Relaxed structures from a DFT study of B on O's site in TiO2 (I41/amd)

They can include metastable forms and reference structures, such as a clean host or a free molecule. Learned potentials proposed many of the starting structures, and made any amorphous part.

A periodic cell (BO47Ti24, charge +5), relaxed in r2SCAN:
72
Lattice="0 0 9.58 -7.5551 7.5551 0 -9.4438 -1.8888 4.79" pbc="T T T"
Ti -3.916 2.869 1.169
Ti -7.435 6.382 1.232
O -1.734 -0.295 1.588
O -5.689 2.946 1.579
B -1.798 0.956 2.219
O -3.713 2.905 3.09
O -11.249 6.524 3.095
O -7.538 2.72 3.193
O -7.544 6.468 3.172
Ti -5.606 -0.971 3.59
O -1.864 0.946 3.595
Ti -9.428 2.731 3.575
Ti -5.641 2.822 3.609
Ti -9.401 6.413 3.649
O -5.54 0.932 3.953
O -9.402 4.617 3.989
O -13.168 4.713 3.996
O -5.611 4.7 4.004
O -9.423 0.789 4.191
O -5.656 -0.957 5.537
O -9.41 6.655 5.49
O -13.049 2.824 5.591
O -5.705 2.811 5.57
O -9.511 2.871 5.645
Ti -5.662 0.913 5.934
Ti -13.15 4.718 5.978
Ti -5.632 4.696 5.986
Ti -1.956 0.968 6.065
Ti -9.356 1.157 6.077
Ti -9.412 4.78 6.062
O -3.796 0.917 6.34
O -11.17 0.3 6.377
O -7.59 0.779 6.36
O -15.085 4.723 6.363
O -7.53 4.723 6.407
O -11.288 4.816 6.404
O -5.689 0.965 7.92
O -1.899 0.99 7.897
O -9.452 1.114 8.005
O -13.199 4.75 7.968
O -9.401 4.823 7.975
O -5.651 4.788 7.998
Ti -7.538 0.899 8.383
Ti -3.839 1 8.37
Ti -15.065 4.671 8.385
Ti -7.508 4.654 8.364
Ti -11.317 4.828 8.377
Ti -11.336 1.138 8.487
O -7.608 -0.961 8.747
O -3.795 2.848 8.764
O -11.338 2.927 8.804
O -7.515 2.853 8.776
O -11.311 6.66 8.78
O -7.509 6.84 8.987
O -11.361 0.911 10.31
O -7.483 0.918 10.334
O -15.098 4.701 10.35
O -3.93 0.977 10.353
O -7.696 4.678 10.393
O -11.134 4.775 10.402
Ti -7.51 -1.005 10.709
Ti -11.413 6.661 10.749
Ti -7.578 2.728 10.787
Ti -11.324 2.945 10.814
O -5.635 -1.005 11.126
O -9.419 -0.946 11.112
O -9.433 2.695 11.213
O -13.186 2.854 11.18
O -7.496 -0.919 12.711
O -11.295 2.787 12.766
Ti -9.353 -0.928 12.966
Ti -13.196 2.849 13.17

A periodic cell (BO47Ti24, charge +5), relaxed in r2SCAN:
72
Lattice="0 0 9.58 -7.5551 7.5551 0 -9.4438 -1.8888 4.79" pbc="T T T"
B -1.38 1.075 1.152
Ti -3.916 2.875 1.165
Ti -7.409 6.419 1.186
O -1.784 -0.218 1.395
O -5.702 2.936 1.604
O -3.747 2.905 3.124
O -11.219 6.646 3.078
O -7.582 6.588 3.072
O -7.593 2.651 3.198
Ti -9.439 3.122 3.478
Ti -5.613 -0.946 3.584
Ti -5.692 2.827 3.601
Ti -9.41 6.772 3.667
O -9.392 4.829 3.922
O -5.546 0.948 3.96
O -1.785 1.033 4.038
O -13.16 4.737 3.971
O -5.703 4.721 3.958
O -9.531 -0.694 5.388
O -9.512 2.779 5.395
O -5.622 -0.936 5.54
O -13.106 2.832 5.573
O -5.604 2.832 5.553
O -9.423 6.647 5.565
Ti -5.57 0.934 5.931
Ti -1.866 1.049 6.029
Ti -13.137 4.725 5.952
Ti -5.622 4.714 5.962
Ti -9.419 4.785 5.993
Ti -9.29 1.156 6.189
O -11.306 0.425 6.303
O -15.076 4.728 6.318
O -7.513 0.927 6.353
O -3.721 0.934 6.378
O -7.537 4.641 6.353
O -11.287 4.749 6.362
O -5.638 0.931 7.928
O -9.411 4.696 7.914
O -5.641 4.732 7.946
O -13.206 4.774 7.946
O -9.461 1.143 7.978
O -1.795 1.122 7.997
Ti -7.505 4.594 8.302
Ti -7.445 0.902 8.391
Ti -3.762 1.007 8.353
Ti -15.062 4.691 8.358
Ti -11.3 4.803 8.36
Ti -11.412 1.04 8.491
O -7.6 -0.947 8.748
O -11.221 6.67 8.745
O -7.476 2.803 8.79
O -11.356 2.904 8.781
O -3.779 2.868 8.759
O -7.513 6.546 8.755
O -7.521 0.911 10.345
O -4.012 0.993 10.301
O -15.1 4.712 10.321
O -11.358 1.012 10.377
O -7.629 4.689 10.382
O -11.185 4.819 10.36
Ti -7.508 -0.985 10.715
Ti -11.402 6.701 10.726
Ti -7.58 2.744 10.773
Ti -11.334 2.965 10.754
O -9.404 -1.034 11.126
O -9.428 2.875 11.129
O -5.648 -1.004 11.158
O -13.188 2.929 11.161
O -11.28 2.777 12.738
O -7.537 -0.836 12.767
Ti -9.356 -1.206 12.997
Ti -13.182 2.847 13.142

A periodic cell (BO47Ti24, charge +5), relaxed in HSE06:
72
Lattice="0 0 9.58 -7.5551 7.5551 0 -9.4438 -1.8888 4.79" pbc="T T T"
Ti -3.95 2.991 1.175
Ti -7.415 6.381 1.233
B -2.236 0.964 1.292
O -1.705 -0.286 1.486
O -5.686 2.875 1.583
O -3.686 2.883 3.074
O -11.211 6.552 3.074
O -7.529 2.747 3.181
O -7.566 6.499 3.156
Ti -5.617 -0.961 3.584
Ti -5.647 2.818 3.614
Ti -9.427 2.903 3.585
Ti -9.389 6.641 3.68
O -5.55 0.935 3.979
O -1.865 0.949 4.04
O -13.15 4.717 3.997
O -9.407 4.692 3.997
O -5.613 4.697 4.008
O -9.374 0.73 4.218
O -5.635 -0.943 5.525
O -5.674 2.816 5.558
O -13.117 2.856 5.584
O -9.487 2.866 5.609
O -9.413 6.617 5.556
Ti -5.661 0.941 5.943
Ti -1.9 0.963 5.995
Ti -9.329 1.156 6.041
Ti -5.639 4.712 5.986
Ti -13.149 4.774 5.981
Ti -9.399 4.78 6.042
O -11.162 0.323 6.282
O -7.56 0.837 6.371
O -3.774 0.94 6.391
O -15.081 4.741 6.386
O -7.526 4.698 6.415
O -11.292 4.766 6.42
O -5.675 0.947 7.929
O -1.874 0.955 7.932
O -9.461 1.049 7.961
O -13.198 4.73 7.956
O -9.397 4.808 7.966
O -5.651 4.764 7.981
Ti -3.792 0.956 8.277
Ti -7.531 0.887 8.378
Ti -7.505 4.62 8.363
Ti -15.057 4.675 8.384
Ti -11.304 4.737 8.355
Ti -11.315 0.969 8.481
O -7.576 -0.965 8.76
O -7.532 2.837 8.781
O -3.833 2.806 8.823
O -11.319 2.859 8.807
O -11.361 6.649 8.819
O -7.468 6.85 9.011
O -7.518 0.919 10.325
O -15.094 4.705 10.34
O -11.346 0.952 10.35
O -11.176 4.719 10.383
O -7.625 4.679 10.378
O -3.564 0.959 10.477
Ti -7.515 -0.998 10.718
Ti -11.435 6.482 10.748
Ti -7.605 2.721 10.793
Ti -11.323 2.839 10.793
O -5.623 -0.961 11.119
O -9.416 -0.934 11.133
O -9.43 2.776 11.223
O -13.19 2.859 11.203
O -7.471 -0.945 12.677
O -11.293 2.756 12.767
Ti -9.378 -0.937 12.977
Ti -13.186 2.845 13.146

A periodic cell (BO47Ti24, charge +4, net moment 1 μB), relaxed in HSE06:
72
Lattice="0 0 9.58 -7.5551 7.5551 0 -9.4438 -1.8888 4.79" pbc="T T T"
Ti -3.949 2.99 1.175
Ti -7.416 6.385 1.235
B -2.242 0.968 1.286
O -1.705 -0.28 1.472
O -5.681 2.871 1.582
O -3.688 2.885 3.076
O -11.209 6.549 3.075
O -7.526 2.747 3.186
O -7.575 6.501 3.156
Ti -5.618 -0.964 3.583
Ti -5.641 2.819 3.622
Ti -9.423 2.894 3.586
Ti -9.391 6.639 3.691
O -5.549 0.931 3.977
O -1.869 0.947 4.031
O -13.147 4.715 3.993
O -9.411 4.682 3.994
O -5.62 4.695 4.002
O -9.369 0.73 4.213
O -5.634 -0.949 5.526
O -5.665 2.812 5.56
O -13.122 2.855 5.585
O -9.478 2.863 5.615
O -9.407 6.606 5.557
Ti -5.658 0.945 5.948
Ti -1.902 0.963 5.995
Ti -9.33 1.153 6.04
Ti -5.644 4.717 5.986
Ti -13.15 4.776 5.983
Ti -9.403 4.778 6.045
O -11.165 0.323 6.27
O -7.564 0.843 6.371
O -3.779 0.932 6.393
O -7.525 4.713 6.416
O -15.088 4.753 6.382
O -11.299 4.771 6.418
O -5.68 0.935 7.937
O -1.869 0.956 7.941
O -9.469 1.038 7.958
O -13.204 4.737 7.957
O -9.399 4.808 7.97
O -5.647 4.759 7.986
Ti -3.79 0.953 8.271
Ti -7.529 0.896 8.38
Ti -7.508 4.633 8.358
Ti -15.059 4.683 8.391
Ti -11.306 4.734 8.357
Ti -11.312 0.97 8.491
O -7.585 -0.964 8.759
O -7.539 2.844 8.781
O -3.831 2.808 8.822
O -11.313 2.862 8.8
O -11.352 6.652 8.818
O -7.463 6.85 9.006
O -7.516 0.927 10.327
O -15.085 4.703 10.338
O -11.338 0.956 10.352
O -11.184 4.719 10.383
O -7.625 4.683 10.381
O -3.573 0.96 10.483
Ti -7.519 -0.992 10.715
Ti -11.433 6.486 10.748
Ti -7.607 2.725 10.793
Ti -11.331 2.84 10.793
O -5.618 -0.967 11.116
O -9.405 -0.945 11.126
O -9.421 2.771 11.227
O -13.187 2.854 11.203
O -7.464 -0.942 12.682
O -11.289 2.75 12.77
Ti -9.38 -0.937 12.963
Ti -13.187 2.84 13.143

A periodic cell (BO47Ti24, charge -3), relaxed in HSE06:
72
Lattice="0 0 9.58 -7.5551 7.5551 0 -9.4438 -1.8888 4.79" pbc="T T T"
Ti -3.747 2.847 1.224
Ti -7.531 6.623 1.166
O -5.663 2.827 1.617
O -9.493 6.454 1.648
O -3.796 2.8 3.191
O -7.549 2.899 3.16
O -7.532 6.545 3.24
O -11.353 6.651 3.19
Ti -5.701 -0.938 3.574
Ti -9.441 2.819 3.608
Ti -5.667 2.835 3.585
Ti -9.431 6.607 3.554
O -5.703 0.95 4.01
O -9.314 1.013 3.95
O -1.876 0.96 3.959
O -13.218 4.717 4.002
O -5.616 4.711 4.015
O -9.45 4.771 3.994
O -9.512 2.936 5.523
O -5.663 -0.946 5.559
O -13.26 2.849 5.562
O -5.675 2.831 5.569
O -9.475 6.635 5.562
B -9.868 -0.942 5.682
Ti -9.406 0.935 5.957
Ti -5.644 0.944 5.999
Ti -1.846 0.946 5.971
Ti -13.223 4.732 5.998
Ti -9.437 4.742 5.964
Ti -5.668 4.721 5.987
O -7.508 0.949 6.431
O -3.79 0.967 6.39
O -11.383 1.121 6.445
O -15.067 4.726 6.426
O -7.551 4.724 6.376
O -11.335 4.752 6.417
O -1.92 0.939 7.895
O -5.631 0.9 7.977
O -9.429 1.008 8.034
O -13.204 4.727 7.973
O -9.439 4.706 7.964
O -5.647 4.668 7.95
Ti -11.288 0.932 8.359
Ti -7.556 0.933 8.376
Ti -3.757 0.942 8.389
Ti -15.139 4.733 8.385
Ti -11.335 4.72 8.382
Ti -7.559 4.729 8.4
O -7.438 6.539 8.738
O -7.545 -0.963 8.79
O -11.343 2.849 8.803
O -7.481 2.779 8.775
O -3.754 2.832 8.812
O -11.297 6.61 8.814
O -11.356 0.953 10.346
O -7.622 4.616 10.308
O -7.549 0.92 10.369
O -3.724 0.949 10.377
O -15.1 4.704 10.373
O -11.372 4.708 10.362
Ti -7.604 -0.946 10.809
Ti -11.322 2.827 10.768
Ti -7.554 2.818 10.764
Ti -11.324 6.6 10.807
O -9.451 -0.945 11.063
O -5.656 -0.945 11.186
O -13.218 2.828 11.198
O -9.458 2.811 11.172
O -7.533 -0.96 12.728
O -11.338 2.826 12.754
Ti -13.224 2.832 13.17
Ti -9.501 -0.945 13.325

A periodic cell (BO47Ti24, charge +1), relaxed in HSE06:
72
Lattice="0 0 9.58 -7.5551 7.5551 0 -9.4438 -1.8888 4.79" pbc="T T T"
Ti -3.799 2.847 1.215
Ti -7.535 6.561 1.155
O -5.68 2.839 1.634
O -9.411 6.735 1.568
O -11.32 6.652 3.144
O -7.605 2.761 3.188
O -3.826 2.804 3.206
O -7.548 6.6 3.166
Ti -9.457 3.117 3.533
Ti -9.414 6.754 3.525
Ti -5.638 -0.952 3.569
Ti -5.712 2.804 3.605
O -9.453 4.833 3.884
O -5.709 0.922 4.01
O -1.895 0.996 3.992
O -13.162 4.718 3.997
O -5.696 4.697 3.99
O -9.436 0.286 4.51
O -9.457 2.943 5.408
B -9.42 -0.624 5.501
O -9.461 6.629 5.522
O -5.704 -0.942 5.553
O -13.264 2.839 5.568
O -5.668 2.823 5.57
Ti -5.683 0.932 5.995
Ti -1.931 0.973 5.974
Ti -13.22 4.73 5.969
Ti -5.658 4.71 5.98
Ti -9.448 4.804 6
O -3.801 0.948 6.383
Ti -9.458 1.263 6.358
O -7.557 4.724 6.383
O -15.128 4.762 6.36
O -11.337 4.764 6.392
O -7.552 1.009 6.497
O -11.361 1.056 6.502
O -1.883 0.88 7.899
O -9.452 4.628 7.918
O -13.229 4.706 7.938
O -5.63 0.909 7.986
O -5.66 4.68 7.953
O -9.453 1.074 8.19
Ti -7.49 0.876 8.436
Ti -11.434 1.001 8.446
Ti -3.765 0.962 8.377
Ti -7.541 4.587 8.362
Ti -15.127 4.677 8.362
Ti -11.359 4.746 8.373
O -7.526 -0.975 8.774
O -7.47 2.78 8.816
O -3.742 2.834 8.801
O -11.42 2.869 8.83
O -7.569 6.469 8.764
O -11.309 6.612 8.786
O -3.769 0.971 10.348
O -15.087 4.689 10.324
O -7.585 4.655 10.339
O -7.524 0.903 10.389
O -11.387 0.959 10.4
O -11.292 4.749 10.367
Ti -7.503 -0.979 10.74
Ti -7.561 2.804 10.78
Ti -11.336 2.864 10.784
Ti -11.318 6.631 10.756
O -9.438 -0.995 11.058
O -5.637 -0.944 11.164
O -9.451 2.841 11.153
O -13.216 2.87 11.209
O -7.539 -1.065 12.688
O -11.305 2.788 12.766
Ti -9.424 -1.253 12.943
Ti -13.22 2.828 13.172

A periodic cell (BO47Ti24, charge +3), relaxed in HSE06:
72
Lattice="0 0 9.58 -7.5551 7.5551 0 -9.4438 -1.8888 4.79" pbc="T T T"
B -1.294 0.954 1.172
Ti -3.904 2.829 1.17
Ti -7.407 6.496 1.182
O -1.805 -0.294 1.413
O -5.678 2.91 1.605
O -3.68 2.87 3.092
O -11.214 6.566 3.087
O -7.593 6.557 3.116
O -7.522 2.789 3.186
Ti -5.63 -0.973 3.598
Ti -9.432 2.831 3.597
Ti -5.659 2.84 3.605
Ti -9.411 6.62 3.722
O -5.572 0.935 3.977
O -13.167 4.707 4.019
O -9.386 4.695 4.03
O -5.634 4.72 4.007
O -9.349 0.871 4.065
O -1.854 0.946 4.079
O -5.607 -0.955 5.543
O -13.123 2.808 5.585
O -9.525 2.808 5.596
O -5.659 2.824 5.553
O -9.43 6.602 5.584
Ti -5.625 0.918 5.939
Ti -9.316 1.011 5.985
Ti -1.907 0.962 6.042
Ti -13.138 4.704 5.985
Ti -9.411 4.701 6.015
Ti -5.637 4.708 5.993
O -11.264 0.299 6.22
O -7.551 0.826 6.362
O -3.774 0.944 6.394
O -11.3 4.739 6.426
O -7.538 4.69 6.414
O -15.077 4.769 6.378
O -9.485 1.003 7.921
O -5.697 0.961 7.921
O -1.885 0.937 7.996
O -13.213 4.717 7.97
O -5.646 4.719 7.969
O -9.409 4.755 7.97
Ti -7.55 0.923 8.392
Ti -3.833 0.958 8.364
Ti -15.077 4.709 8.391
Ti -11.304 4.747 8.39
Ti -7.531 4.698 8.373
Ti -11.328 0.952 8.526
O -7.58 -0.948 8.793
O -7.543 2.838 8.807
O -3.763 2.833 8.779
O -11.315 2.856 8.829
O -11.334 6.622 8.781
O -7.446 6.679 8.861
O -7.53 0.932 10.345
O -4.025 0.956 10.307
O -15.133 4.719 10.347
O -11.343 0.958 10.381
O -7.645 4.726 10.375
O -11.2 4.774 10.384
Ti -11.427 6.667 10.741
Ti -7.536 -0.977 10.77
Ti -7.589 2.78 10.781
Ti -11.318 2.923 10.795
O -5.653 -0.999 11.176
O -9.433 -0.927 11.209
O -9.424 2.801 11.218
O -13.194 2.886 11.195
O -7.498 -0.952 12.744
O -11.295 2.81 12.76
Ti -9.414 -0.944 13.089
Ti -13.194 2.824 13.168

A periodic cell (BO47Ti24, charge -2, net moment 1 μB), relaxed in HSE06:
72
Lattice="0 0 9.58 -7.5551 7.5551 0 -9.4438 -1.8888 4.79" pbc="T T T"
Ti -3.759 2.842 1.216
Ti -7.514 6.562 1.186
O -5.665 2.832 1.612
O -9.468 6.552 1.632
O -3.79 2.814 3.184
O -7.547 2.898 3.159
O -7.528 6.519 3.227
O -11.342 6.633 3.181
Ti -5.688 -0.942 3.574
Ti -9.441 2.825 3.597
Ti -5.666 2.838 3.585
Ti -9.425 6.613 3.564
O -5.686 0.949 4.004
O -9.289 1.007 3.981
O -1.861 0.962 3.971
O -13.215 4.714 4.002
O -5.612 4.711 4.017
O -9.444 4.767 3.986
O -9.546 2.938 5.525
O -5.66 -0.946 5.554
O -13.241 2.845 5.568
O -5.683 2.827 5.568
O -9.469 6.638 5.558
B -9.913 -0.946 5.706
Ti -5.64 0.94 5.986
Ti -9.401 0.989 5.979
Ti -1.846 0.953 5.981
Ti -13.211 4.73 5.992
Ti -5.664 4.716 5.986
Ti -9.441 4.753 5.964
O -7.529 0.917 6.413
O -11.365 1.037 6.43
O -3.79 0.963 6.391
O -15.081 4.748 6.41
O -7.556 4.721 6.377
O -11.337 4.766 6.417
O -1.918 0.937 7.919
O -5.648 4.665 7.947
O -5.646 0.908 7.965
O -9.431 1.035 8.025
O -13.21 4.722 7.968
O -9.438 4.717 7.959
Ti -11.301 0.938 8.369
Ti -7.559 0.932 8.381
Ti -3.775 0.943 8.382
Ti -15.128 4.732 8.394
Ti -11.337 4.725 8.384
Ti -7.56 4.717 8.385
O -7.558 -0.963 8.793
O -7.478 2.784 8.773
O -3.762 2.831 8.809
O -11.346 2.851 8.802
O -7.407 6.539 8.763
O -11.314 6.612 8.81
O -11.358 0.952 10.35
O -7.661 4.614 10.307
O -7.551 0.918 10.364
O -3.747 0.949 10.369
O -15.108 4.708 10.371
O -11.338 4.718 10.367
Ti -7.593 -0.95 10.812
Ti -11.323 2.831 10.77
Ti -7.557 2.809 10.767
Ti -11.328 6.608 10.8
O -9.452 -0.94 11.106
O -5.657 -0.947 11.184
O -13.216 2.839 11.195
O -9.456 2.793 11.179
O -7.531 -0.959 12.739
O -11.335 2.817 12.752
Ti -13.224 2.83 13.167
Ti -9.492 -0.951 13.296

A periodic cell (BO47Ti24, charge +2, net moment 1 μB), relaxed in HSE06:
72
Lattice="0 0 9.58 -7.5551 7.5551 0 -9.4438 -1.8888 4.79" pbc="T T T"
Ti -3.808 2.85 1.207
Ti -7.525 6.463 1.247
O -5.683 2.833 1.628
O -9.417 6.71 1.583
O -7.609 2.755 3.181
O -3.824 2.809 3.195
O -7.544 6.592 3.168
O -11.326 6.67 3.15
Ti -9.459 3.148 3.501
Ti -9.442 6.771 3.529
Ti -5.645 -0.951 3.575
Ti -5.718 2.804 3.604
O -9.451 4.851 3.894
O -5.71 0.925 4.012
O -1.874 1.01 3.988
O -13.166 4.722 3.993
O -5.69 4.694 3.991
O -9.43 0.172 4.628
O -9.445 2.939 5.409
O -9.488 6.644 5.527
O -5.717 -0.944 5.552
B -9.382 -0.724 5.567
O -13.242 2.835 5.567
O -5.69 2.821 5.572
Ti -5.694 0.929 5.985
Ti -1.966 0.995 5.964
Ti -13.209 4.726 5.966
Ti -5.654 4.704 5.979
Ti -9.451 4.836 6
O -3.81 0.953 6.375
Ti -9.47 1.341 6.368
O -15.113 4.709 6.374
O -7.556 4.746 6.382
O -11.333 4.759 6.389
O -11.338 1.037 6.49
O -7.585 0.978 6.486
O -1.874 0.931 7.891
O -9.448 4.633 7.915
O -13.219 4.729 7.942
O -5.639 0.909 7.977
O -5.66 4.697 7.952
O -9.456 1.14 8.174
Ti -7.534 4.588 8.347
Ti -7.483 0.88 8.427
Ti -11.449 1.018 8.446
Ti -3.768 0.97 8.378
Ti -15.092 4.672 8.368
Ti -11.349 4.757 8.375
O -7.541 -0.971 8.769
O -7.458 2.786 8.805
O -3.759 2.837 8.798
O -11.429 2.877 8.826
O -7.582 6.496 8.77
O -11.29 6.624 8.783
O -3.762 0.974 10.342
O -7.583 4.648 10.334
O -15.057 4.69 10.324
O -7.548 0.902 10.381
O -11.377 0.969 10.393
O -11.303 4.757 10.365
Ti -7.47 -0.991 10.726
Ti -7.557 2.773 10.777
Ti -11.347 2.879 10.78
Ti -11.309 6.637 10.753
O -9.44 -1.053 11.049
O -5.638 -0.936 11.164
O -13.215 2.857 11.209
O -9.452 2.871 11.151
O -7.554 -1.039 12.683
O -11.299 2.79 12.767
Ti -9.43 -1.293 12.861
Ti -13.219 2.83 13.171

A periodic cell (BO47Ti24, charge +4, net moment 1 μB), relaxed in HSE06:
72
Lattice="0 0 9.58 -7.5551 7.5551 0 -9.4438 -1.8888 4.79" pbc="T T T"
B -1.467 0.961 1.226
Ti -3.946 2.849 1.162
Ti -7.376 6.398 1.202
O -1.774 -0.311 1.406
O -5.694 2.904 1.603
O -3.678 2.865 3.075
O -7.594 6.543 3.112
O -11.211 6.581 3.072
O -7.528 2.761 3.19
Ti -5.628 -0.974 3.606
Ti -5.658 2.83 3.614
Ti -9.432 2.858 3.583
Ti -9.413 6.622 3.721
O -5.566 0.932 3.98
O -13.154 4.711 4.016
O -9.397 4.698 4.024
O -5.631 4.709 4.006
O -9.371 0.83 4.125
O -1.853 0.952 4.064
O -5.617 -0.957 5.542
O -13.119 2.812 5.582
O -9.484 2.85 5.611
O -5.658 2.822 5.557
O -9.43 6.613 5.58
Ti -5.622 0.917 5.94
Ti -1.932 0.977 6.033
Ti -9.291 1.117 6.006
Ti -13.124 4.704 5.984
Ti -5.628 4.702 5.991
Ti -9.405 4.751 6.037
O -11.24 0.333 6.199
O -7.545 0.843 6.362
O -3.775 0.941 6.39
O -15.064 4.731 6.379
O -11.291 4.74 6.428
O -7.53 4.702 6.421
O -9.492 1.011 7.918
O -5.694 0.953 7.924
O -1.883 0.946 7.983
O -13.206 4.718 7.97
O -5.647 4.736 7.976
O -9.401 4.78 7.974
Ti -7.537 0.909 8.386
Ti -3.826 0.961 8.369
Ti -15.061 4.693 8.391
Ti -7.518 4.669 8.36
Ti -11.301 4.751 8.391
Ti -11.334 0.969 8.536
O -7.583 -0.958 8.779
O -7.55 2.833 8.797
O -3.788 2.836 8.776
O -11.315 2.863 8.833
O -11.345 6.622 8.781
O -7.46 6.731 8.923
O -7.523 0.917 10.335
O -3.975 0.958 10.318
O -15.13 4.71 10.34
O -11.354 0.963 10.383
O -7.621 4.684 10.385
O -11.188 4.773 10.388
Ti -7.531 -0.998 10.744
Ti -11.464 6.648 10.733
Ti -7.597 2.735 10.787
Ti -11.326 2.929 10.798
O -5.66 -1.012 11.161
O -9.429 -0.931 11.183
O -9.426 2.792 11.224
O -13.193 2.891 11.196
O -7.493 -0.948 12.725
O -11.293 2.802 12.766
Ti -9.397 -0.942 13.022
Ti -13.189 2.828 13.17

A periodic cell (BO47Ti24, charge +5), relaxed in DD-RSH-CAM:
72
Lattice="0 0 9.58 -7.5551 7.5551 0 -9.4438 -1.8888 4.79" pbc="T T T"
Ti -3.955 2.981 1.173
Ti -7.41 6.376 1.241
B -2.225 0.96 1.303
O -1.698 -0.28 1.506
O -5.686 2.845 1.593
O -3.676 2.887 3.06
O -11.211 6.556 3.061
O -7.534 2.758 3.171
O -7.569 6.498 3.152
Ti -5.627 -0.96 3.582
Ti -5.652 2.817 3.614
Ti -9.432 2.929 3.583
Ti -9.393 6.651 3.678
O -5.561 0.935 3.99
O -1.866 0.953 4.042
O -13.153 4.716 4.005
O -9.414 4.702 4.006
O -5.616 4.696 4.016
O -9.37 0.711 4.239
O -5.64 -0.946 5.515
O -5.668 2.815 5.543
O -9.421 6.618 5.549
O -13.139 2.851 5.573
O -9.486 2.873 5.589
Ti -5.655 0.94 5.944
Ti -1.896 0.963 5.99
Ti -9.323 1.165 6.04
Ti -5.64 4.711 5.984
Ti -13.151 4.769 5.978
Ti -9.405 4.784 6.039
O -11.141 0.306 6.296
O -7.554 0.859 6.384
O -3.774 0.948 6.395
O -15.08 4.74 6.401
O -7.528 4.702 6.422
O -11.296 4.761 6.429
O -5.671 0.935 7.922
O -9.46 1.044 7.949
O -1.873 0.959 7.915
O -13.197 4.728 7.945
O -9.399 4.797 7.958
O -5.653 4.754 7.967
Ti -3.783 0.956 8.271
Ti -7.525 0.88 8.376
Ti -7.507 4.591 8.355
Ti -15.053 4.674 8.387
Ti -11.307 4.734 8.358
Ti -11.309 0.97 8.482
O -7.573 -0.967 8.768
O -7.532 2.825 8.786
O -3.826 2.8 8.832
O -11.312 2.86 8.82
O -11.348 6.653 8.83
O -7.469 6.887 9.045
O -7.537 0.922 10.315
O -11.337 0.954 10.345
O -15.085 4.704 10.329
O -11.214 4.72 10.373
O -7.607 4.675 10.353
O -3.54 0.957 10.478
Ti -7.522 -0.996 10.716
Ti -11.447 6.488 10.748
Ti -7.605 2.723 10.793
Ti -11.328 2.839 10.792
O -9.415 -0.943 11.134
O -5.628 -0.942 11.125
O -13.193 2.843 11.216
O -9.43 2.801 11.231
O -7.47 -0.946 12.66
O -11.295 2.763 12.76
Ti -9.377 -0.931 12.982
Ti -13.19 2.846 13.148

A periodic cell (BO47Ti24, charge +4, net moment 1 μB), relaxed in DD-RSH-CAM:
72
Lattice="0 0 9.58 -7.5551 7.5551 0 -9.4438 -1.8888 4.79" pbc="T T T"
B -1.466 0.957 1.24
Ti -3.947 2.841 1.162
Ti -7.372 6.391 1.204
O -1.766 -0.309 1.421
O -5.691 2.872 1.613
O -3.673 2.866 3.065
O -7.598 6.539 3.106
O -11.212 6.581 3.06
O -7.533 2.774 3.181
Ti -5.635 -0.972 3.603
Ti -5.662 2.831 3.613
Ti -9.435 2.867 3.587
Ti -9.417 6.624 3.718
O -5.576 0.933 3.995
O -13.153 4.715 4.024
O -9.409 4.699 4.035
O -5.631 4.709 4.017
O -9.369 0.823 4.134
O -1.85 0.952 4.07
O -5.623 -0.956 5.531
O -5.653 2.823 5.544
O -13.132 2.808 5.57
O -9.475 2.858 5.601
O -9.435 6.612 5.573
Ti -5.616 0.921 5.943
Ti -1.926 0.975 6.028
Ti -9.286 1.126 6.001
Ti -13.126 4.701 5.98
Ti -5.629 4.702 5.992
Ti -9.407 4.755 6.036
O -11.226 0.326 6.212
O -7.538 0.867 6.376
O -3.772 0.946 6.396
O -15.062 4.726 6.392
O -11.293 4.733 6.436
O -7.53 4.71 6.433
O -5.691 0.941 7.92
O -9.492 1.012 7.905
O -1.889 0.949 7.968
O -13.207 4.722 7.957
O -5.649 4.736 7.963
O -9.403 4.774 7.968
Ti -7.533 0.911 8.385
Ti -3.823 0.962 8.365
Ti -15.057 4.692 8.39
Ti -11.305 4.75 8.392
Ti -7.515 4.662 8.36
Ti -11.331 0.97 8.535
O -7.581 -0.956 8.786
O -7.548 2.832 8.806
O -3.792 2.836 8.786
O -11.312 2.865 8.848
O -11.342 6.622 8.79
O -7.463 6.745 8.938
O -7.545 0.92 10.325
O -3.952 0.954 10.305
O -15.113 4.709 10.328
O -11.346 0.96 10.377
O -7.601 4.676 10.372
O -11.22 4.767 10.377
Ti -7.538 -0.995 10.745
Ti -11.469 6.646 10.733
Ti -7.595 2.737 10.789
Ti -11.333 2.922 10.799
O -5.663 -0.985 11.165
O -9.428 -0.94 11.182
O -9.426 2.811 11.236
O -13.195 2.875 11.21
O -7.492 -0.953 12.713
O -11.295 2.803 12.76
Ti -9.399 -0.941 13.016
Ti -13.192 2.828 13.172
